Relaxed structures: In4Ga3Te6Se

One point defect at a time was put into In4Ga3Te6Se: Te vacancy (next to 4 Ga and 2 In); Se interstitial; In interstitial. The perfect cell has 28 atoms. Its lattice was held, and the atoms relaxed.

A neutral Se interstitial in In4Ga3Te6Se (P-1), 28-atom cell, relaxed in r2SCAN:
29
Lattice="-0.0011 -8.6199 0.0003 9.2283 -2.1538 -0.0235 5.3187 2.1553 9.6391" pbc="T T T"
Ga 0.141 -4.415 0.141
Ga 9.172 -2.118 0.193
Te 6.346 -6.476 0.58
Ga 3.731 -6.41 0.635
Te 6.178 -2.106 0.623
Ga 3.358 -2.125 1.142
Te 9.681 -4.281 2.029
Te 9.41 -8.665 2.189
In 6.607 -8.568 2.724
In 6.735 -4.268 2.732
Se 3.41 -6.297 3
Te 3.789 -3.749 3.385
Te 3.894 -0.525 3.665
In 10.007 -6.401 4.185
In 10.049 -2.204 4.231
Se 7.122 -6.418 4.71
Se 7.227 -2.225 4.876
In 4.456 -6.682 5.719
In 4.491 -2.199 5.971
Te 10.697 -8.601 6.209
Te 10.634 -4.329 6.331
In 7.69 0.043 6.619
In 7.646 -4.354 6.732
Te 4.788 -4.434 7.783
Te 4.876 -0.042 7.902
Ga 11.164 -2.056 8.245
Ga 11.089 -6.524 8.257
Te 8.129 -6.401 9.035
Te 8.216 -2.137 8.957

A neutral Se interstitial in In4Ga3Te6Se (P-1), 28-atom cell, relaxed in PBEsol:
29
Lattice="-0.0005 -8.5153 0.0001 9.1308 -2.1282 -0.0307 5.2544 2.1291 9.5105" pbc="T T T"
Ga 0.137 -4.362 0.134
Ga 9.076 -2.094 0.199
Te 6.291 -6.404 0.556
Ga 3.666 -6.34 0.614
Te 6.122 -2.092 0.601
Ga 3.313 -2.1 1.106
Te 9.605 -4.248 1.979
Te 9.361 -8.549 2.125
In 6.56 -8.491 2.722
In 6.665 -4.234 2.689
Se 3.345 -6.255 2.985
Te 3.765 -3.677 3.363
Te 3.808 -0.522 3.575
In 9.931 -6.333 4.145
In 9.937 -2.178 4.166
Se 7.062 -6.334 4.633
Se 7.138 -2.171 4.76
In 4.422 -6.57 5.645
In 4.449 -2.156 5.909
Te 10.583 -8.509 6.15
Te 10.522 -4.267 6.267
In 7.596 0.051 6.517
In 7.547 -4.288 6.619
Te 4.718 -4.383 7.722
Te 4.806 -0.013 7.84
Ga 10.934 -6.444 8.154
Ga 11.032 -2.054 8.15
Te 8.109 -2.093 8.788
Te 8.014 -6.349 8.863

A neutral In interstitial in In4Ga3Te6Se (P-1), 28-atom cell, relaxed in r2SCAN:
29
Lattice="-0.0011 -8.6199 0.0003 9.2283 -2.1538 -0.0235 5.3187 2.1553 9.6391" pbc="T T T"
Ga 9.132 -6.383 0.074
Ga 9.036 -2.144 0.257
Te 6.229 -6.281 0.895
Te 6.165 -2.2 0.935
Ga 3.282 -2.094 1.491
In 3.261 -6.301 1.62
Te 9.504 -8.481 2.146
Te 9.627 -4.328 2.146
In 6.659 -8.538 2.955
In 6.783 -4.241 3.204
Te 3.767 0.009 3.574
Te 3.762 -4.158 3.662
In 9.939 -2.092 4.079
In 10.034 -6.407 4.313
Se 7.223 -6.498 4.985
Se 7.156 -1.949 4.968
In 4.401 -6.445 5.591
In 4.36 -2.051 5.747
Te 10.576 -8.665 6.268
Te 10.574 -4.147 6.285
In 7.639 -4.154 6.919
In 7.623 0.107 7.026
Te 4.789 -4.3 7.782
Te 4.71 0.077 7.817
Ga 11.616 -7.38 8.303
Ga 10.978 -2.084 8.462
Ga 10.371 -5.437 8.587
Te 8.101 -2.036 9.136
Te 7.984 -6.364 9.192

A neutral In interstitial in In4Ga3Te6Se (P-1), 28-atom cell, relaxed in PBEsol:
29
Lattice="-0.0005 -8.5153 0.0001 9.1308 -2.1282 -0.0307 5.2544 2.1291 9.5105" pbc="T T T"
Ga 9.044 -6.313 0.044
Ga 8.903 -2.094 0.251
Te 6.221 -6.184 0.881
Te 6.069 -2.194 0.96
Ga 3.236 -2.072 1.473
In 3.259 -6.238 1.604
Te 9.415 -8.365 2.066
Te 9.532 -4.285 2.064
In 6.592 -8.426 2.915
In 6.721 -4.197 3.186
Te 3.709 -0.011 3.516
Te 3.725 -4.084 3.598
In 9.821 -2.068 3.982
In 9.922 -6.33 4.246
Se 7.141 -6.414 4.939
Se 7.089 -1.926 4.915
In 4.328 -6.356 5.511
In 4.34 -2.02 5.681
Te 10.434 -8.586 6.159
Te 10.488 -4.073 6.169
In 7.577 -4.13 6.81
In 7.522 0.099 6.939
Te 4.751 -4.237 7.697
Te 4.617 0.103 7.745
Ga 11.48 -7.308 8.192
Ga 10.855 -2.058 8.336
Ga 10.231 -5.352 8.473
Te 8.022 -2.025 9.013
Te 7.854 -6.314 9.091
